Relaxed structures: W3MoSe8

One point defect at a time was put into W3MoSe8: Mo-on-Se antisite (site 1 of 4); Se vacancy (site 3 of 4); Se vacancy (site 4 of 4). The perfect cell has 24 atoms. Its lattice was held, and the atoms relaxed.

W3MoSe8 (Pmm2), relaxed in rev-vdW-DF2 (VASP):
{"group": "Pmm2", "cell": {"a": 3.302, "b": 13.079, "c": 5.72}, "sites": [["Mo", "1a", 0, 0, 0.1676], ["Se", "2g", 0, 0.1285, 0.8336], ["Se", "2g", 0, 0.371, 0.1667], ["Se", "2h", 0.5, 0.1287, 0.3332], ["Se", "2h", 0.5, 0.371, 0.6666], ["W", "1b", 0, 0.5, 0.8333], ["W", "1c", 0.5, 0, 0.6657], ["W", "1d", 0.5, 0.5, 0.3333]]}

A neutral Mo-on-Se antisite (site 1 of 4) in W3MoSe8 (Pmm2), 24-atom cell, spin-polarized, relaxed in rev-vdW-DF2 (VASP):
24
Lattice="6.6049 0 0 -3.3024 0 -5.7202 0 13.0787 0" pbc="T T T"
Se 0.001 4.898 -4.775
Se 3.302 4.898 -4.775
Se 0.02 8.272 -4.762
Se 3.283 8.272 -4.762
Mo 0.003 13.015 -4.751
Mo 3.3 13.015 -4.751
Se -1.651 1.632 -3.815
Se 1.651 1.628 -3.808
W 1.651 6.57 -3.82
Se -1.651 11.334 -3.786
Se 1.651 11.334 -3.806
W -1.651 6.58 -3.745
Se 4.954 4.83 -1.914
Se 1.651 4.899 -1.913
Se 1.651 8.273 -1.937
Mo 4.954 8.488 -1.921
W 1.651 13.018 -1.91
W 4.954 13.044 -1.905
W -0.067 6.582 -0.999
W 3.369 6.582 -0.999
Se -0.015 11.34 -0.954
Se 3.318 11.34 -0.954
Se 0.007 1.63 -0.94
Se 3.295 1.63 -0.94

A neutral Se vacancy (site 3 of 4) in W3MoSe8 (Pmm2), 24-atom cell, relaxed in rev-vdW-DF2 (VASP):
23
Lattice="6.6049 0 0 -3.3024 0 -5.7202 0 13.0787 0" pbc="T T T"
Se 0 4.79 -4.767
Se 3.302 8.227 -4.771
Mo 0 13.07 -4.761
Mo 3.302 13.063 -4.761
Se 3.302 4.899 -4.732
W -1.565 6.549 -3.863
W 1.565 6.549 -3.863
Se -1.654 1.67 -3.813
Se 1.654 1.67 -3.813
Se -1.647 11.382 -3.816
Se 1.647 11.382 -3.816
Se 1.682 4.899 -1.925
Se 4.923 4.899 -1.925
Se 1.648 8.227 -1.905
Se 4.957 8.227 -1.905
W 1.651 13.063 -1.912
W 4.953 13.063 -1.912
Se 0 1.667 -0.952
Se 3.302 1.668 -0.955
W 0 6.557 -0.954
Se 0 11.383 -0.952
W 3.302 6.549 -0.855
Se 3.302 11.384 -0.947

A neutral Se vacancy (site 4 of 4) in W3MoSe8 (Pmm2), 24-atom cell, relaxed in rev-vdW-DF2 (VASP):
23
Lattice="6.6049 0 0 -3.3024 0 -5.7202 0 13.0787 0" pbc="T T T"
Se -0.004 4.839 -4.766
Se 3.306 4.839 -4.766
Se 0.002 8.214 -4.769
Se 3.301 8.214 -4.769
Mo -0.057 0.009 -4.72
Mo 3.36 0.009 -4.72
Se 1.651 1.691 -3.804
W -1.651 6.531 -3.815
W 1.651 6.525 -3.815
Se -1.651 11.369 -3.814
Se 1.651 11.431 -3.847
W 4.954 13.077 -1.978
W 1.651 0.015 -1.917
Se 1.651 4.839 -1.908
Se 4.954 4.84 -1.912
Se 1.651 8.213 -1.908
Se 4.954 8.215 -1.906
Se 0 1.68 -0.962
Se 3.303 1.68 -0.962
W 0 6.526 -0.954
W 3.303 6.526 -0.954
Se -0.026 11.431 -0.931
Se 3.328 11.431 -0.931
